Computed properties of Sc4PtCu2Ga (R-3m)

The starting structure is a calculated one from the Alexandria database (agm004789788).

Our DFT code relaxed the cell in r2SCAN, with our DFT code's soft PAW datasets, plane waves to 500 eV, Gaussian smearing of 0.1 eV. That geometry also served for the hybrid HSE06 (our DFT code). A copy was also relaxed with PBEsol (our DFT code) and the machine-learned potential PET-OMAD-S.

Computing times, on virtual CPUs of a shared AMD EPYC server
Method | k-points | One run
r2SCAN (our DFT code) | 9×9×9 | 96 s on 1 CPU
r2SCAN (GPAW) | 9×9×9 | not given
PBEsol (our DFT code) | 9×9×9 | 64 s on 1 CPU
r2SCAN+SOC (our DFT code) | 9×9×9 | 1.8 min on 2 CPUs
HSE06 (our DFT code) | 9×9×9 | 44 s on 16 CPUs
PET-OMAD-S | n/a | under 1 s on 1 CPU
One run is the wall time to compute the 8-atom cell from scratch, at fixed geometry with those k-points, plus any analysis of its bands, orbitals and charges, which differs between methods.

HSE06 tends to make a metal's bands too wide and its moments too large, so a GGA is often nearer to measurement. The density of states is a broadened average over interpolated bands, and can be 20% or more from the value at the Fermi level itself.

The crystal is trigonal (R-3m). Its primitive cell in fractional coordinates:
a, b, c = 4.629, 4.629, 8.033 Å; α, β, γ = 106.75°, 106.75°, 60°
Sc 0.1226 0.1226 0.3677
Sc 0.8774 0.8774 0.6323
Sc 0.3729 0.3729 0.1188
Sc 0.6271 0.6271 0.8812
Cu 0.2455 0.2455 0.7365
Cu 0.7545 0.7545 0.2635
Ga 0.5 0.5 0.5
Pt 0 0 0

Property | Method and value
Formation energy (eV/atom) | r2SCAN gives −0.694, PBEsol gives −0.644, PET-OMAD-S gives −0.655
Volume per atom (Å³) | r2SCAN gives 17.58, PBEsol gives 17.14, PET-OMAD-S gives 17.14
Bulk modulus (GPa) | PBEsol gives 107, PET-OMAD-S gives 101
Density of states at E_F (states/eV per atom) | r2SCAN gives 0.65, HSE06 gives 0.53, PBEsol gives 0.74
Shear modulus (GPa) | PBEsol gives 45, PET-OMAD-S gives 45
Debye temperature from elasticity (K) | PBEsol gives 329, PET-OMAD-S gives 330
Highest phonon at Γ (cm⁻¹) | PBEsol gives 244, PET-OMAD-S gives 246

It has no band gap in r2SCAN. It has none in HSE06 either.

At 0 K, PBEsol finds no imaginary vibration at the zone centre.